Relaxed structures: Zn2SeTe

One point defect at a time was put into Zn2SeTe: Zn vacancy (site 4 of 8); Zn vacancy (site 6 of 8); Te vacancy (site 3 of 4). The perfect cell has 48 atoms. Its lattice was held, and the atoms relaxed.

A neutral Zn vacancy (site 4 of 8) in Zn2SeTe (P3m1), 48-atom cell, spin-polarized, relaxed in r2SCAN:
{"group": "P31m", "cell": {"a": 7.211, "c": 27.319}, "sites": [["Se", "1a", 0, 0, 0.5463], ["Se", "1a", 0, 0, 0.7752], ["Se", "2b", "1/3", "2/3", 0.5423], ["Se", "2b", "1/3", "2/3", 0.777], ["Se", "3c", 0, 0.3325, 0.8943], ["Se", "3c", 0, 0.344, 0.6587], ["Te", "1a", 0, 0, 0.0209], ["Te", "1a", 0, 0, 0.2856], ["Te", "2b", "1/3", "2/3", 0.0205], ["Te", "2b", "1/3", "2/3", 0.2861], ["Te", "3c", 0, 0.3326, 0.4193], ["Te", "3c", 0, 0.3337, 0.1532], ["Zn", "1a", 0, 0, 0.1167], ["Zn", "1a", 0, 0, 0.3827], ["Zn", "1a", 0, 0, 0.8641], ["Zn", "2b", "1/3", "2/3", 0.1163], ["Zn", "2b", "1/3", "2/3", 0.3833], ["Zn", "2b", "1/3", "2/3", 0.6342], ["Zn", "2b", "1/3", "2/3", 0.8658], ["Zn", "3c", 0, 0.3243, 0.5202], ["Zn", "3c", 0, 0.3327, 0.9829], ["Zn", "3c", 0, 0.3338, 0.2497], ["Zn", "3c", 0, 0.336, 0.7468]]}

A neutral Zn vacancy (site 4 of 8) in Zn2SeTe (P3m1), 48-atom cell, spin-polarized, relaxed in PBEsol:
{"group": "P31m", "cell": {"a": 7.16, "c": 27.136}, "sites": [["Se", "1a", 0, 0, 0.5484], ["Se", "1a", 0, 0, 0.7748], ["Se", "2b", "1/3", "2/3", 0.5424], ["Se", "2b", "1/3", "2/3", 0.7763], ["Se", "3c", 0, 0.3327, 0.8939], ["Se", "3c", 0, 0.338, 0.6577], ["Te", "1a", 0, 0, 0.0208], ["Te", "1a", 0, 0, 0.286], ["Te", "2b", "1/3", "2/3", 0.0206], ["Te", "2b", "1/3", "2/3", 0.2865], ["Te", "3c", 0, 0.3324, 0.42], ["Te", "3c", 0, 0.3336, 0.1534], ["Zn", "1a", 0, 0, 0.1167], ["Zn", "1a", 0, 0, 0.3829], ["Zn", "1a", 0, 0, 0.8639], ["Zn", "2b", "1/3", "2/3", 0.1164], ["Zn", "2b", "1/3", "2/3", 0.3837], ["Zn", "2b", "1/3", "2/3", 0.6348], ["Zn", "2b", "1/3", "2/3", 0.8652], ["Zn", "3c", 0, 0.3233, 0.5206], ["Zn", "3c", 0, 0.3329, 0.9826], ["Zn", "3c", 0, 0.3338, 0.2499], ["Zn", "3c", 0, 0.3357, 0.746]]}

A neutral Zn vacancy (site 6 of 8) in Zn2SeTe (P3m1), 48-atom cell, spin-polarized, relaxed in r2SCAN:
{"group": "P31m", "cell": {"a": 7.211, "c": 27.319}, "sites": [["Se", "1a", 0, 0, 0.5423], ["Se", "1a", 0, 0, 0.7769], ["Se", "2b", "1/3", "2/3", 0.5408], ["Se", "2b", "1/3", "2/3", 0.777], ["Se", "3c", 0, 0.3333, 0.8949], ["Se", "3c", 0, 0.3339, 0.6592], ["Te", "1a", 0, 0, 0.0211], ["Te", "1a", 0, 0, 0.2927], ["Te", "2b", "1/3", "2/3", 0.0212], ["Te", "2b", "1/3", "2/3", 0.2868], ["Te", "3c", 0, 0.3049, 0.4163], ["Te", "3c", 0, 0.3332, 0.1542], ["Zn", "1a", 0, 0, 0.1175], ["Zn", "1a", 0, 0, 0.6318], ["Zn", "1a", 0, 0, 0.8667], ["Zn", "2b", "1/3", "2/3", 0.1176], ["Zn", "2b", "1/3", "2/3", 0.3852], ["Zn", "2b", "1/3", "2/3", 0.6309], ["Zn", "2b", "1/3", "2/3", 0.8669], ["Zn", "3c", 0, 0.3212, 0.2514], ["Zn", "3c", 0, 0.3327, 0.5128], ["Zn", "3c", 0, 0.3334, 0.9844], ["Zn", "3c", 0, 0.3337, 0.749]]}

A neutral Zn vacancy (site 6 of 8) in Zn2SeTe (P3m1), 48-atom cell, spin-polarized, relaxed in PBEsol:
{"group": "P31m", "cell": {"a": 7.16, "c": 27.136}, "sites": [["Se", "1a", 0, 0, 0.5419], ["Se", "1a", 0, 0, 0.7766], ["Se", "2b", "1/3", "2/3", 0.5397], ["Se", "2b", "1/3", "2/3", 0.7769], ["Se", "3c", 0, 0.3333, 0.895], ["Se", "3c", 0, 0.3342, 0.6586], ["Te", "1a", 0, 0, 0.0215], ["Te", "1a", 0, 0, 0.2952], ["Te", "2b", "1/3", "2/3", 0.0219], ["Te", "2b", "1/3", "2/3", 0.2873], ["Te", "3c", 0, 0.2977, 0.4153], ["Te", "3c", 0, 0.3326, 0.155], ["Zn", "1a", 0, 0, 0.1177], ["Zn", "1a", 0, 0, 0.6315], ["Zn", "1a", 0, 0, 0.8668], ["Zn", "2b", "1/3", "2/3", 0.1183], ["Zn", "2b", "1/3", "2/3", 0.3858], ["Zn", "2b", "1/3", "2/3", 0.6301], ["Zn", "2b", "1/3", "2/3", 0.8669], ["Zn", "3c", 0, 0.3197, 0.2521], ["Zn", "3c", 0, 0.3317, 0.5118], ["Zn", "3c", 0, 0.3336, 0.9846], ["Zn", "3c", 0, 0.3339, 0.7487]]}

A neutral Te vacancy (site 3 of 4) in Zn2SeTe (P3m1), 48-atom cell, relaxed in r2SCAN:
{"group": "P31m", "cell": {"a": 7.211, "c": 27.319}, "sites": [["Se", "1a", 0, 0, 0.66], ["Se", "1a", 0, 0, 0.8965], ["Se", "2b", "1/3", "2/3", 0.6599], ["Se", "2b", "1/3", "2/3", 0.9016], ["Se", "3c", 0, 0.6652, 0.5399], ["Se", "3c", 0, 0.6654, 0.7799], ["Te", "1a", 0, 0, 0.4156], ["Te", "2b", "1/3", "2/3", 0.1527], ["Te", "2b", "1/3", "2/3", 0.4115], ["Te", "3c", 0, 0.6774, 0.0284], ["Te", "3c", 0, 0.6843, 0.2779], ["Zn", "1a", 0, 0, 0.223], ["Zn", "1a", 0, 0, 0.5131], ["Zn", "1a", 0, 0, 0.7514], ["Zn", "1a", 0, 0, 0.9855], ["Zn", "2b", "1/3", "2/3", 0.2488], ["Zn", "2b", "1/3", "2/3", 0.5101], ["Zn", "2b", "1/3", "2/3", 0.751], ["Zn", "2b", "1/3", "2/3", 0.9936], ["Zn", "3c", 0, 0.6628, 0.8711], ["Zn", "3c", 0, 0.6661, 0.6311], ["Zn", "3c", 0, 0.6736, 0.3756], ["Zn", "3c", 0, 0.7246, 0.1271]]}

A neutral Te vacancy (site 3 of 4) in Zn2SeTe (P3m1), 48-atom cell, relaxed in PBEsol:
{"group": "P31m", "cell": {"a": 7.16, "c": 27.136}, "sites": [["Se", "1a", 0, 0, 0.6599], ["Se", "1a", 0, 0, 0.897], ["Se", "2b", "1/3", "2/3", 0.6598], ["Se", "2b", "1/3", "2/3", 0.903], ["Se", "3c", 0, 0.6647, 0.5393], ["Se", "3c", 0, 0.6653, 0.7805], ["Te", "1a", 0, 0, 0.4154], ["Te", "2b", "1/3", "2/3", 0.153], ["Te", "2b", "1/3", "2/3", 0.41], ["Te", "3c", 0, 0.679, 0.0301], ["Te", "3c", 0, 0.69, 0.2764], ["Zn", "1a", 0, 0, 0.2168], ["Zn", "1a", 0, 0, 0.5128], ["Zn", "1a", 0, 0, 0.7517], ["Zn", "1a", 0, 0, 0.9859], ["Zn", "2b", "1/3", "2/3", 0.2492], ["Zn", "2b", "1/3", "2/3", 0.5089], ["Zn", "2b", "1/3", "2/3", 0.7512], ["Zn", "2b", "1/3", "2/3", 0.9953], ["Zn", "3c", 0, 0.662, 0.872], ["Zn", "3c", 0, 0.6659, 0.6308], ["Zn", "3c", 0, 0.6753, 0.3742], ["Zn", "3c", 0, 0.7291, 0.1289]]}
